Relaxed structures: MgAgSb

One point defect at a time was put into strained MgAgSb: Mg vacancy; Ag-on-Mg antisite; H interstitial. The perfect cell has 24 atoms. Its lattice was held, and the atoms relaxed.

MgAgSb (I-4m2), under +1.2% of biaxial strain in the (001) plane, relaxed in PBEsol (VASP):
{"group": "I-4m2", "cell": {"a": 4.631, "c": 6.366}, "sites": [["Ag", "2c", 0, 0.5, 0.25], ["Mg", "2b", 0, 0, 0.5], ["Sb", "2a", 0, 0, 0]]}

A neutral Mg vacancy in MgAgSb (I-4m2), under +1.2% of biaxial strain in the (001) plane, 24-atom cell, relaxed in PBEsol (VASP):
{"group": "I-4m2", "cell": {"a": 9.261, "c": 12.731}, "sites": [["Ag", "8i", 0, 0.2525, 0.1259], ["Ag", "8i", 0, 0.2561, 0.6283], ["Mg", "2c", 0, 0.5, 0.25], ["Mg", "4e", 0, 0, 0.2518], ["Mg", "8g", 0.2475, 0.2475, 0.5], ["Sb", "2a", 0, 0, 0], ["Sb", "2b", 0, 0, 0.5], ["Sb", "4f", 0, 0.5, 0.5017], ["Sb", "8h", 0.2493, 0.2507, 0.75]]}

A neutral Ag-on-Mg antisite in MgAgSb (I-4m2), under +1.2% of biaxial strain in the (001) plane, 24-atom cell, relaxed in PBEsol (VASP):
{"group": "I-4m2", "cell": {"a": 9.261, "c": 12.731}, "sites": [["Ag", "2b", 0, 0, 0.5], ["Ag", "8i", 0, 0.2474, 0.8738], ["Ag", "8i", 0, 0.2522, 0.3765], ["Mg", "2a", 0, 0, 0], ["Mg", "4f", 0, 0.5, 0.5021], ["Mg", "8h", 0.2486, 0.2514, 0.25], ["Sb", "2c", 0, 0.5, 0.25], ["Sb", "2d", 0, 0.5, 0.75], ["Sb", "4e", 0, 0, 0.254], ["Sb", "8g", 0.2491, 0.2491, 0]]}

A neutral H interstitial in MgAgSb (I-4m2), under +1.2% of biaxial strain in the (001) plane, 24-atom cell, relaxed in PBEsol (VASP):
25
Lattice="-4.6307 -4.6307 6.3656 4.6307 -4.6307 -6.3656 4.6307 4.6307 6.3656" pbc="T T T"
Mg 4.603 -4.623 -3.266
Ag 4.636 -2.315 -1.677
Mg 2.273 -6.946 -0.155
Sb 4.6 -4.647 -0.082
Mg 2.455 -2.315 0.001
Mg 6.9 -2.315 -0.028
H 0.487 -2.315 0.217
Ag 2.293 -4.709 1.525
Ag 6.907 0.039 1.515
Ag 2.293 0.078 1.525
Sb 2.246 -2.315 3.022
Sb 6.932 -2.315 3.049
Mg -0.028 -4.638 3.099
Mg 4.61 0.074 3.122
Sb 2.368 2.315 3.205
Ag 4.563 -2.315 4.533
Ag -0.034 -2.315 4.663
Ag 4.665 2.315 4.865
Mg 2.279 -2.315 6.238
Sb -0.031 -4.614 6.283
Sb 4.585 -4.433 6.306
Sb 4.585 -0.197 6.306
Ag 2.276 -0.039 7.881
Sb 2.28 -2.315 9.525
Mg -0.021 -0.074 9.488
